Relaxed structures: RuIrO4

One point defect at a time was put into RuIrO4: Ir vacancy; O interstitial; C interstitial. The perfect cell has 24 atoms. Its lattice was held, and the atoms relaxed.

A neutral Ir vacancy in RuIrO4 (Cmmm), 24-atom cell, relaxed in r2SCAN:
{"group": "Immm", "cell": {"a": 6.335, "b": 6.34, "c": 12.548}, "sites": [["Ir", "2a", 0, 0, 0], ["Ir", "4i", 0, 0, 0.2533], ["O", "4g", 0, 0.3087, 0], ["O", "4h", 0, 0.3214, 0.5], ["O", "8l", 0, 0.3067, 0.2543], ["O", "8m", 0.1911, 0, 0.126], ["O", "8m", 0.2134, 0, 0.3609], ["Ru", "4j", 0, 0.5, 0.1265], ["Ru", "4j", 0, 0.5, 0.3801]]}

A neutral Ir vacancy in RuIrO4 (Cmmm), 24-atom cell, relaxed in PBEsol:
{"group": "Immm", "cell": {"a": 6.313, "b": 6.317, "c": 12.508}, "sites": [["Ir", "2b", 0, 0.5, 0.5], ["Ir", "4j", 0, 0.5, 0.2467], ["O", "4e", 0.1907, 0, 0], ["O", "4f", 0.178, 0, 0.5], ["O", "8l", 0, 0.2881, 0.1386], ["O", "8l", 0, 0.3092, 0.374], ["O", "8m", 0.193, 0, 0.2542], ["Ru", "4i", 0, 0, 0.1268], ["Ru", "4i", 0, 0, 0.3797]]}

A neutral O interstitial in RuIrO4 (Cmmm), 24-atom cell, relaxed in r2SCAN:
25
Lattice="-4.4851 0 4.4745 -4.4776 0 -4.4882 0.0038 -6.2738 -4.4813" pbc="T T T"
O -5.507 -6.219 -7.277
O -3.16 -6.228 -6.053
O -5.271 -4.718 -5.283
Ru -4.421 -3.133 -4.488
O -8.088 -4.677 -3.69
O -3.585 -1.561 -3.663
O -3.587 -4.678 -3.565
O -5.878 -6.27 -3.187
O -5.834 -3.11 -3.161
O -1.432 -3.188 -3.101
Ir -6.714 -4.683 -2.322
Ir -2.239 -1.567 -2.271
Ir -6.719 -1.504 -2.333
Ir -2.199 -4.696 -2.167
O -3.091 -6.257 -1.384
O -7.526 -3.112 -1.406
O -3.134 -3.099 -1.345
O -5.362 -4.747 -0.911
O -5.377 -1.588 -0.879
O -0.801 -1.599 -0.906
Ru -4.546 -3.163 -0.003
Ru -4.39 -0.061 0.037
O -2.582 -0.671 0.353
O -4.077 -1.727 1.26
Ru -4.477 -0.007 4.454

A neutral O interstitial in RuIrO4 (Cmmm), 24-atom cell, relaxed in PBEsol:
25
Lattice="-4.4721 0 4.4616 -4.4585 0 -4.4691 0.0068 -6.2541 -4.4653" pbc="T T T"
O -5.482 -6.194 -7.249
O -3.146 -6.21 -6.03
O -7.535 -6.241 -5.846
O -5.253 -4.705 -5.254
Ru -4.403 -3.124 -4.47
O -8.059 -4.664 -3.675
O -3.573 -1.555 -3.651
O -3.575 -4.664 -3.557
O -5.852 -6.251 -3.167
O -1.427 -3.176 -3.09
O -5.809 -3.101 -3.139
Ir -6.686 -4.669 -2.308
Ir -2.23 -1.563 -2.261
Ir -6.689 -1.504 -2.312
Ir -2.192 -4.683 -2.162
O -7.5 -3.106 -1.398
O -3.122 -3.09 -1.341
O -5.338 -4.729 -0.9
O -5.353 -1.579 -0.866
O -0.796 -1.593 -0.901
Ru -4.528 -3.149 0.001
Ru -4.375 -0.058 0.033
O -2.572 -0.67 0.352
O -4.066 -1.722 1.255
Ru -4.466 -0.006 4.442

A neutral C interstitial in RuIrO4 (Cmmm), 24-atom cell, relaxed in r2SCAN:
25
Lattice="-4.4851 0 4.4745 -4.4776 0 -4.4882 0.0038 -6.2738 -4.4813" pbc="T T T"
O -3.743 -5.774 -6.189
O -5.508 -4.643 -5.125
Ru -4.526 -6.241 -4.392
Ru -4.375 -3.14 -4.429
O -7.972 -4.658 -3.726
O -3.543 -4.724 -3.612
O -3.469 -1.586 -3.592
O -1.265 -3.247 -3.09
O -5.818 -0.016 -3.101
O -5.681 -3.094 -3.02
Ir -6.649 -4.624 -2.269
Ir -2.201 -4.747 -2.211
Ir -6.685 -1.566 -2.224
Ir -2.123 -1.661 -2.117
O -3.073 -3.185 -1.364
O -7.552 -3.131 -1.383
O -7.57 -0.021 -1.376
C -3.153 -0.469 -1.187
O -5.307 -4.72 -0.832
O -5.381 -1.581 -0.793
O -0.744 -1.615 -0.755
Ru -4.452 -3.161 0.006
Ru -8.879 -0.01 0.024
O -3.634 -1.626 0.949
O -5.78 -0.044 1.541

A neutral C interstitial in RuIrO4 (Cmmm), 24-atom cell, relaxed in PBEsol:
25
Lattice="-4.4721 0 4.4616 -4.4585 0 -4.4691 0.0068 -6.2541 -4.4653" pbc="T T T"
O -3.758 -5.765 -6.191
O -5.486 -4.626 -5.097
Ru -4.502 -6.221 -4.379
Ru -4.361 -3.131 -4.402
O -7.939 -4.645 -3.711
O -3.534 -4.709 -3.598
O -3.455 -1.581 -3.574
O -1.259 -3.24 -3.08
O -5.805 -0.019 -3.091
O -5.664 -3.092 -2.994
Ir -2.192 -4.732 -2.202
Ir -6.632 -4.623 -2.244
Ir -6.663 -1.565 -2.209
Ir -2.102 -1.653 -2.115
O -3.053 -3.171 -1.358
O -7.527 -3.124 -1.365
O -7.54 -0.021 -1.364
C -3.113 -0.443 -1.176
O -5.281 -4.709 -0.819
O -5.353 -1.575 -0.787
O -0.735 -1.608 -0.748
Ru -4.431 -3.149 0.004
Ru -8.847 -0.011 0.035
O -3.625 -1.618 0.942
O -5.761 -0.04 1.534
